Relaxed structures: As

A uniaxial stress strained pure As along [001]. Positive strain is tensile. The atoms and the rest of the lattice relaxed, so that the only stress is the imposed one.

As (Cmce), -1.5% uniaxial strain along [001], relaxed in PBE+D3(BJ) (GPAW):
{"group": "Cmce", "cell": {"a": 3.771, "b": 10.82, "c": 4.215}, "sites": [["As", "8f", 0, 0.1131, 0.9475]]}

As (Cmce), +1.5% uniaxial strain along [001], relaxed in PBE+D3(BJ) (GPAW):
{"group": "Cmce", "cell": {"a": 3.73, "b": 10.814, "c": 4.343}, "sites": [["As", "8f", 0, 0.1128, 0.9432]]}

As (Cmce), +3% uniaxial strain along [001], relaxed in PBE+D3(BJ) (GPAW):
{"group": "Cmce", "cell": {"a": 3.709, "b": 10.811, "c": 4.408}, "sites": [["As", "8f", 0, 0.1127, 0.9411]]}

As (Cmce), +3% uniaxial strain along [001], other dimensions held, relaxed in PBE+D3(BJ) (GPAW):
{"group": "Cmce", "cell": {"a": 3.75, "b": 10.819, "c": 4.408}, "sites": [["As", "8f", 0, 0.1125, 0.9403]]}
